Relaxed structures: Zn6SSe2Te3

One point defect at a time was put into Zn6SSe2Te3: Zn vacancy (site 1 of 6); Zn interstitial. The perfect cell has 36 atoms. Its lattice was held, and the atoms relaxed.

Zn6SSe2Te3 (P3m1), relaxed in PBEsol (VASP):
{"group": "P3m1", "cell": {"a": 4.113, "c": 20.133}, "sites": [["S", "1b", "1/3", "2/3", 0.2857], ["Se", "1a", 0, 0, 0.1328], ["Se", "1b", "1/3", "2/3", 0.7953], ["Te", "1a", 0, 0, 0.6252], ["Te", "1c", "2/3", "1/3", 0.4468], ["Te", "1c", "2/3", "1/3", 0.9628], ["Zn", "1a", 0, 0, 0.012], ["Zn", "1a", 0, 0, 0.4958], ["Zn", "1b", "1/3", "2/3", 0.1701], ["Zn", "1b", "1/3", "2/3", 0.6744], ["Zn", "1c", "2/3", "1/3", 0.3164], ["Zn", "1c", "2/3", "1/3", 0.8326]]}

A neutral Zn vacancy (site 1 of 6) in Zn6SSe2Te3 (P3m1), 36-atom cell, spin-polarized, relaxed in r2SCAN (VASP):
{"group": "P31m", "cell": {"a": 7.171, "c": 20.252}, "sites": [["S", "3c", 0, 0.3344, 0.2842], ["Se", "1a", 0, 0, 0.127], ["Se", "2b", "1/3", "2/3", 0.1317], ["Se", "3c", 0, 0.3347, 0.7968], ["Te", "1a", 0, 0, 0.6267], ["Te", "2b", "1/3", "2/3", 0.6254], ["Te", "3c", 0, 0.6675, 0.4462], ["Te", "3c", 0, 0.697, 0.966], ["Zn", "1a", 0, 0, 0.4969], ["Zn", "2b", "1/3", "2/3", 0.0106], ["Zn", "2b", "1/3", "2/3", 0.4954], ["Zn", "3c", 0, 0.3219, 0.1667], ["Zn", "3c", 0, 0.3346, 0.6768], ["Zn", "3c", 0, 0.6674, 0.8369], ["Zn", "3c", 0, 0.6687, 0.3134]]}

A neutral Zn vacancy (site 1 of 6) in Zn6SSe2Te3 (P3m1), 36-atom cell, spin-polarized, relaxed in PBEsol (VASP):
{"group": "P31m", "cell": {"a": 7.124, "c": 20.133}, "sites": [["S", "3c", 0, 0.3338, 0.284], ["Se", "1a", 0, 0, 0.1237], ["Se", "2b", "1/3", "2/3", 0.1317], ["Se", "3c", 0, 0.334, 0.7974], ["Te", "1a", 0, 0, 0.6263], ["Te", "2b", "1/3", "2/3", 0.6254], ["Te", "3c", 0, 0.6671, 0.4458], ["Te", "3c", 0, 0.7023, 0.9667], ["Zn", "1a", 0, 0, 0.4965], ["Zn", "2b", "1/3", "2/3", 0.0105], ["Zn", "2b", "1/3", "2/3", 0.4957], ["Zn", "3c", 0, 0.3203, 0.1666], ["Zn", "3c", 0, 0.3345, 0.6772], ["Zn", "3c", 0, 0.6657, 0.8374], ["Zn", "3c", 0, 0.6671, 0.3132]]}

A neutral Zn interstitial in Zn6SSe2Te3 (P3m1), 36-atom cell, relaxed in r2SCAN (VASP):
37
Lattice="6.21 3.5853 0 0 -7.1707 0 0 0 -20.2517" pbc="T T T"
Te 0.134 -4.84 -19.516
Te 4.258 2.304 -19.516
Te 2.232 -1.289 -19.447
Zn 0.036 -4.79 -16.875
Zn 4.166 2.364 -16.875
Zn 2.11 -1.218 -16.829
Se 0.021 -2.409 -16.121
Se 4.177 -2.412 -16.122
Se 2.096 1.186 -16.121
Zn 2.048 -5.933 -13.678
Zn 4.1 -2.367 -13.682
Zn 6.162 1.193 -13.678
Te 6.173 -3.564 -12.748
Te 2.028 -3.545 -12.679
Te 4.084 0.017 -12.679
Zn 6.088 -3.515 -10.152
Zn 1.887 -3.457 -10.052
Zn 3.937 0.095 -10.052
Te 3.994 -4.666 -9.145
Te 6.038 -1.126 -9.145
Te 1.869 -1.079 -9.014
Zn 0.074 -4.66 -6.543
Zn 4.073 2.266 -6.543
Zn 1.336 -0.771 -6.384
S 2.039 -5.638 -5.788
S 5.902 1.053 -5.788
S 5.07 -2.927 -5.61
Zn 3.14 -1.813 -5.481
Zn 0.15 -2.503 -3.493
Zn 2.243 1.122 -3.493
Zn 4.511 -2.604 -3.26
Se 2.276 -3.654 -2.709
Se 4.303 -0.144 -2.709
Se 0.312 -0.18 -2.553
Zn 2.209 -3.647 -0.258
Zn 4.263 -0.09 -0.258
Zn 0.171 -0.099 -0.13

A neutral Zn interstitial in Zn6SSe2Te3 (P3m1), 36-atom cell, relaxed in PBEsol (VASP):
37
Lattice="6.1698 3.5621 0 0 -7.1242 0 0 0 -20.1326" pbc="T T T"
Te 0.126 -4.801 -19.409
Te 4.221 2.292 -19.409
Te 2.222 -1.283 -19.326
Zn 0.039 -4.764 -16.783
Zn 4.145 2.348 -16.783
Zn 2.103 -1.214 -16.718
Se 0.024 -2.397 -16.03
Se 4.16 -2.402 -16.029
Se 2.088 1.177 -16.03
Zn 2.036 -5.898 -13.597
Zn 4.078 -2.355 -13.601
Zn 6.126 1.185 -13.597
Te 6.141 -3.546 -12.664
Te 2.02 -3.523 -12.6
Te 4.061 0.012 -12.6
Zn 6.09 -3.516 -10.083
Zn 1.904 -3.436 -9.989
Zn 3.928 0.069 -9.989
Te 3.993 -4.651 -9.104
Te 6.025 -1.132 -9.104
Te 1.889 -1.091 -8.913
Zn 0.034 -4.616 -6.521
Zn 4.015 2.279 -6.521
Zn 1.276 -0.737 -6.321
S 1.997 -5.593 -5.768
S 5.842 1.067 -5.768
S 5.017 -2.896 -5.598
Zn 3.061 -1.768 -5.318
Zn 0.161 -2.481 -3.492
Zn 2.229 1.101 -3.492
Zn 4.498 -2.597 -3.252
Se 2.265 -3.636 -2.713
Se 4.282 -0.143 -2.713
Se 0.321 -0.185 -2.537
Zn 2.186 -3.618 -0.275
Zn 4.226 -0.084 -0.275
Zn 0.171 -0.099 -0.12
